Relaxed structures: TaCo3

In TaCo3, one Ta atom in 8 was replaced by Re or Ir. All runs used one cell of 32 atoms, in which the atoms and the lattice relaxed.

TaCo3 (Pm-3m), relaxed in TM (VASP):
{"group": "Pm-3m", "cell": {"a": 3.601}, "sites": [["Co", "3c", 0, 0.5, 0.5], ["Ta", "1a", 0, 0, 0]]}

Re substituting for Ta in TaCo3 (Pm-3m), 1 in 8, relaxed in r2SCAN (VASP):
{"group": "Pm-3m", "cell": {"a": 7.187}, "sites": [["Co", "12i", 0, 0.2455, 0.2455], ["Co", "12j", 0.2493, 0.2493, 0.5], ["Re", "1a", 0, 0, 0], ["Ta", "1b", 0.5, 0.5, 0.5], ["Ta", "3c", 0, 0.5, 0.5], ["Ta", "3d", 0, 0, 0.5]]}

Re substituting for Ta in TaCo3 (Pm-3m), 1 in 8, relaxed in PBEsol (VASP):
{"group": "Pm-3m", "cell": {"a": 7.158}, "sites": [["Co", "12i", 0, 0.2456, 0.2456], ["Co", "12j", 0.2493, 0.2493, 0.5], ["Re", "1a", 0, 0, 0], ["Ta", "1b", 0.5, 0.5, 0.5], ["Ta", "3c", 0, 0.5, 0.5], ["Ta", "3d", 0, 0, 0.5]]}

Re substituting for Ta in TaCo3 (Pm-3m), 1 in 8, relaxed in TM (VASP):
{"group": "Pm-3m", "cell": {"a": 7.184}, "sites": [["Co", "12i", 0, 0.2457, 0.2457], ["Co", "12j", 0.2493, 0.2493, 0.5], ["Re", "1a", 0, 0, 0], ["Ta", "1b", 0.5, 0.5, 0.5], ["Ta", "3c", 0, 0.5, 0.5], ["Ta", "3d", 0, 0, 0.5]]}
